Trigonal In3GaNSb3 from first principles

This crystal was derived from In3GaPSb3 (R3m; itself made from InSb by substitution) by replacing P by N.

Method
We optimised the atoms and lattice with plane-wave r2SCAN, keeping the symmetry. For comparison we relaxed it with the hybrid HSE06 and PBEsol.

Computing times, on virtual CPUs of a shared AMD EPYC server
Method | k-points | One run
r2SCAN | 10×10×10 | 4.2 min on 1 CPU
PBEsol | 10×10×10 | 2.3 min on 1 CPU
r2SCAN+D4 | 10×10×10 | 2.2 min on 1 CPU
HSE06 | 10×10×10 | 93 s on 16 CPUs
One run is the wall time to compute the 8-atom cell from scratch, at fixed geometry with those k-points, plus any analysis of its bands, orbitals and charges, which differs between methods.

A machine-learned potential finds that this structure, once disturbed, distorts and gains at least 67 meV per atom. The hardness isn't simulated, but is estimated as 0.151 times the shear modulus, by Teter's empirical rule. In tests on known covalent crystals, that was typically within 20% of the measured hardness, and at times 50% off. It leaves out the hardening of real samples by alloying, dopants and other defects. HSE06 tends to make a metal's bands too wide and its moments too large, so a GGA is often nearer to measurement.

Structure
Trigonal, R3m (No. 160, hexagonal axes), with a = 4.289 Å, c = 42.701 Å
N 3a (0, 0, 0.1864)
Ga 3a (0, 0, 0.7542)
In 3a (0, 0, 0.9976), 3a (0, 0, 0.2366), 3a (0, 0, 0.5090)
Sb 3a (0, 0, 0.9324), 3a (0, 0, 0.4418), 3a (0, 0, 0.6921)

Properties
Formation energy (eV/atom): r2SCAN gives 0.064, HSE06 gives 0.126, PBEsol gives 0.175
Volume per atom (Å³): r2SCAN gives 28.35, HSE06 gives 28.25, PBEsol gives 27.90
Bulk modulus (GPa): PBEsol gives 50
Vickers hardness estimate (GPa): PBEsol gives 2.6

It has no band gap in r2SCAN. It has none in HSE06 either.

Stability
At 0 K, r2SCAN finds no imaginary vibration at the zone centre, though the machine-learned potential PET-MAD-S 1.6 finds it unstable, with imaginary vibration in a supercell of 32 atoms (down to 28i cm⁻¹). In r2SCAN it is unstable against its elements.